Relaxed structures: BN

The crystal structure of BN was changed from wurtzite to zinc blende, P-6m2 or NiAs type. The composition was held, and the atoms and the lattice relaxed within each structure's symmetry.

BN (P63/mmc), unstable to distortion according to a learned potential, relaxed in rev-vdW-DF2 (Quantum ESPRESSO):
{"group": "P6_3/mmc", "cell": {"a": 2.498, "c": 4.025}, "sites": [["B", "2a", 0, 0, 0], ["N", "2c", "1/3", "2/3", 0.25]]}

BN (P63/mmc), unstable to distortion according to a learned potential, relaxed in LDA (VASP):
{"group": "P6_3/mmc", "cell": {"a": 2.468, "c": 3.982}, "sites": [["B", "2a", 0, 0, 0], ["N", "2c", "1/3", "2/3", 0.25]]}
